Fe8Ir (I4/mmm)

The starting structure is a calculated one from the Alexandria database (agm005548588).

Our DFT code relaxed the cell in r2SCAN, with our DFT code's soft PAW datasets, plane waves to 500 eV, Gaussian smearing of 0.1 eV. That geometry also served for N12 (VASP). A copy was also relaxed with PBEsol (our DFT code) and the machine-learned potential PET-OMat-S.

Computing times, on virtual CPUs of a shared AMD EPYC server
Method | k-points | One run
r2SCAN (our DFT code) | 12×12×12 | 3 min on 8 CPUs
r2SCAN (VASP) | 12×12×12 | not given
PBEsol (our DFT code) | 12×12×12 | 2.2 min on 4 CPUs
N12 (VASP) | 12×12×12 | not given
r2SCAN (our DFT code, second run) | 12×12×12 | 2 min on 8 CPUs
PET-OMat-S | n/a | under 1 s on 1 CPU
PBEsol+DMFT (w2dynamics) | 12×12×12 | not given
One run is the wall time to compute the 9-atom cell from scratch, at fixed geometry with those k-points, plus any analysis of its bands, orbitals and charges, which differs between methods. DMFT's k-points and times are for primitive cells, which can have fewer atoms, and one run covers its bands and all the iterations of its loop.

r2SCAN tends to overstate a metal's moments. N12 is a nonseparable gradient functional of the Minnesota family, fitted to molecules and solids. The density of states is a broadened average over interpolated bands, and can be 20% or more from the value at the Fermi level itself. Bulk Fe8Ir was computed with parallel spins. At its relaxed geometry under PBEsol, the lower of two antiparallel starts ends about 35 meV per magnetic atom higher, and no other order was tried. That test may not hold for r2SCAN, which finds much larger moments.

data_Fe8Ir
_symmetry_space_group_name_H-M 'I4/mmm'
_symmetry_Int_Tables_number 139
_cell_length_a 8.694
_cell_length_b 8.694
_cell_length_c 2.895
_cell_angle_alpha 90
_cell_angle_beta 90
_cell_angle_gamma 90
loop_
_atom_site_label
_atom_site_fract_x
_atom_site_fract_y
_atom_site_fract_z
Fe1 0.33 0.33 0
Fe2 0 0.3355 0
Ir1 0 0 0

At 0 K, PBEsol finds no imaginary vibration at the zone centre.

Formation energy (eV/atom): r2SCAN gives −0.079, PBEsol gives 0.005, PET-OMat-S gives −0.021
Spin moment per atom (μB): r2SCAN gives 2.50, PBEsol gives 2.13, N12 gives 2.25
Volume per atom (Å³): r2SCAN gives 12.16, PBEsol gives 11.45, PET-OMat-S gives 12.03
Bulk modulus (GPa): PBEsol gives 214, PET-OMat-S gives 143
Density of states at E_F (states/eV per atom): r2SCAN gives 0.63, PBEsol gives 0.91, N12 gives 0.83
Shear modulus (GPa): PBEsol gives 100, PET-OMat-S gives 85

It has no band gap in r2SCAN, and the states at the Fermi level are mainly Fe d. Dynamical mean-field theory (PBEsol+DMFT in w2dynamics; U = 6.6 eV and J = 0.82 eV on Fe d) describes the paramagnet at 600 K. Such results depend on U and J. The paramagnet is a bad metal, in which d electrons of Fe scatter too strongly to form quasiparticles, so it has no mass enhancement. It has unscreened d moments of up to 2.1 μB.